Relaxed structures: Y2VO5

In Y2VO5, one Y atom in 8 (6-fold site) was replaced by Ta or W. All runs used one cell of 32 atoms, in which the atoms and the lattice relaxed.

Ta substituting for Y (6-fold site) in Y2VO5 (C2/c), 1 in 8, spin-polarized, relaxed in r2SCAN:
32
Lattice="0.0586 -6.7213 0.1017 -7.5898 3.4276 -0.1454 -2.1218 3.509 -8.6908" pbc="T T T"
O -5.584 0.569 -8.523
Y -2.766 -1.622 -8.208
O -2.941 2.761 -7.899
O -1.772 0.26 -7.258
Y -5.059 2.5 -7.345
O -7.634 -0.938 -7.223
O -4.817 -1.966 -7.069
V -5.949 -0.557 -7.135
V -8.56 2.903 -5.987
O -2.101 -1.97 -5.904
O -5.177 0.353 -5.855
O -6.858 2.517 -5.922
Y -1.975 2.464 -5.793
O -4.074 2.875 -5.254
Y -4.038 -1.547 -4.692
O -1.547 0.519 -4.57
O -8.191 -0.308 -4.107
Y -5.606 1.886 -4.033
O -4.377 0.213 -3.372
O -5.54 -2.435 -3.253
Y -7.74 -2.129 -2.839
O -7.5 2.255 -2.731
V -1.156 -2.578 -2.634
O -3.022 -2.193 -2.641
V -3.668 0.631 -1.724
O -4.795 2.234 -1.691
Ta -4.618 -2.491 -1.447
O -7.848 -0.134 -1.394
O -1.905 0.929 -1.407
O -6.44 -2.559 -0.761
O -4.36 -0.695 -0.572
Y -6.825 1.696 -0.51

Ta substituting for Y (6-fold site) in Y2VO5 (C2/c), 1 in 8, spin-polarized, relaxed in PBEsol:
32
Lattice="0.0653 -6.6686 0.1028 -7.5285 3.4089 -0.1396 -2.1007 3.486 -8.6403" pbc="T T T"
O -5.509 0.587 -8.504
Y -2.748 -1.622 -8.134
O -2.912 2.75 -7.853
Y -5.009 2.452 -7.259
O -7.578 -0.958 -7.165
O -1.796 0.259 -7.239
V -5.88 -0.566 -7.133
O -4.733 -1.97 -6.975
O -2.074 -1.949 -5.863
V -8.489 2.915 -5.948
O -5.11 0.391 -5.828
Y -1.939 2.45 -5.771
O -6.784 2.556 -5.848
O -4.016 2.852 -5.197
Y -4.017 -1.534 -4.712
O -1.522 0.56 -4.522
O -8.081 -0.254 -4.067
Y -5.559 1.875 -4.019
O -5.489 -2.424 -3.255
O -4.36 0.186 -3.319
Y -7.658 -2.114 -2.816
O -7.467 2.239 -2.691
V -1.136 -2.577 -2.623
O -2.936 -2.161 -2.635
V -3.663 0.622 -1.71
O -4.748 2.205 -1.706
Ta -4.561 -2.449 -1.439
O -1.939 0.918 -1.41
O -0.296 -3.539 -1.261
O -6.396 -2.531 -0.764
O -4.328 -0.648 -0.542
Y -6.765 1.692 -0.486

Ta substituting for Y (6-fold site) in Y2VO5 (C2/c), 1 in 8, spin-polarized, relaxed in HSE06:
32
Lattice="0.05 -6.7202 0.0956 -7.5913 3.4174 -0.1287 -2.1034 3.4981 -8.6858" pbc="T T T"
O -5.585 0.569 -8.484
Y -2.753 -1.629 -8.217
O -2.923 2.754 -7.884
O -9.32 3.646 -7.403
Y -5.05 2.52 -7.348
O -7.644 -0.942 -7.202
O -4.821 -1.96 -7.125
V -5.967 -0.563 -7.108
V -8.545 2.879 -5.981
O -2.106 -1.962 -5.878
O -6.849 2.479 -5.932
O -5.214 0.277 -5.794
Y -1.966 2.472 -5.783
O -4.081 2.864 -5.266
Y -4.044 -1.558 -4.668
O -1.503 0.525 -4.6
O -8.216 -0.332 -4.076
Y -5.592 1.869 -4.028
O -4.335 0.223 -3.371
O -5.537 -2.444 -3.234
Y -7.739 -2.151 -2.836
O -7.484 2.232 -2.733
V -1.158 -2.58 -2.629
O -3.037 -2.227 -2.625
V -3.639 0.643 -1.722
O -4.797 2.224 -1.649
Ta -4.626 -2.501 -1.429
O -7.869 -0.126 -1.362
O -1.869 0.918 -1.417
O -6.445 -2.562 -0.759
O -4.354 -0.708 -0.596
Y -6.837 1.692 -0.491

W substituting for Y (6-fold site) in Y2VO5 (C2/c), 1 in 8, spin-polarized, relaxed in r2SCAN:
32
Lattice="0.0697 -6.7303 0.0548 -7.5589 3.4445 -0.1128 -2.1073 3.4567 -8.6605" pbc="T T T"
O -5.483 0.62 -8.557
Y -2.748 -1.713 -8.192
O -2.917 2.723 -7.853
O -1.828 0.18 -7.27
Y -5.032 2.491 -7.292
O -7.634 -1.066 -7.16
V -5.935 -0.569 -7.225
O -4.729 -1.997 -7.07
V -8.532 2.906 -5.99
O -2.057 -2.006 -5.871
O -6.835 2.511 -5.886
O -5.185 0.301 -5.797
Y -1.942 2.461 -5.739
O -4.064 2.844 -5.222
Y -4.08 -1.58 -4.768
O -1.462 0.539 -4.573
Y -5.611 1.838 -4.058
O -8.128 -0.286 -4.04
O -4.241 0.22 -3.369
O -5.514 -2.481 -3.301
Y -7.658 -2.181 -2.845
O -7.507 2.235 -2.669
V -1.145 -2.645 -2.6
O -2.958 -2.272 -2.626
V -3.674 0.682 -1.77
O -4.763 2.19 -1.67
W -4.551 -2.482 -1.447
O -1.952 0.9 -1.405
O -0.283 -3.593 -1.258
O -6.378 -2.588 -0.753
O -4.374 -0.606 -0.672
Y -6.786 1.715 -0.439

W substituting for Y (6-fold site) in Y2VO5 (C2/c), 1 in 8, spin-polarized, relaxed in PBEsol:
32
Lattice="0.0788 -6.6741 0.0625 -7.5206 3.4266 -0.1037 -2.0857 3.4412 -8.6109" pbc="T T T"
O -5.439 0.577 -8.504
Y -2.71 -1.686 -8.139
O -2.907 2.711 -7.803
V -5.875 -0.569 -7.178
O -1.821 0.222 -7.221
Y -5.008 2.45 -7.233
O -7.554 -1.034 -7.091
O -4.69 -1.973 -6.995
O -2.035 -1.989 -5.851
V -8.479 2.908 -5.939
O -5.152 0.342 -5.795
O -6.779 2.535 -5.815
Y -1.941 2.43 -5.718
O -4.03 2.83 -5.18
Y -4.025 -1.554 -4.735
O -1.451 0.551 -4.525
O -8.062 -0.251 -4.018
Y -5.568 1.851 -4.005
O -4.246 0.214 -3.351
O -5.471 -2.443 -3.277
Y -7.612 -2.142 -2.799
V -1.117 -2.622 -2.601
O -2.894 -2.237 -2.623
O -7.468 2.24 -2.637
V -3.667 0.65 -1.725
O -4.74 2.19 -1.679
W -4.519 -2.456 -1.459
O -7.779 -0.12 -1.368
O -1.944 0.923 -1.396
O -6.369 -2.565 -0.731
O -4.339 -0.627 -0.605
Y -6.752 1.741 -0.439
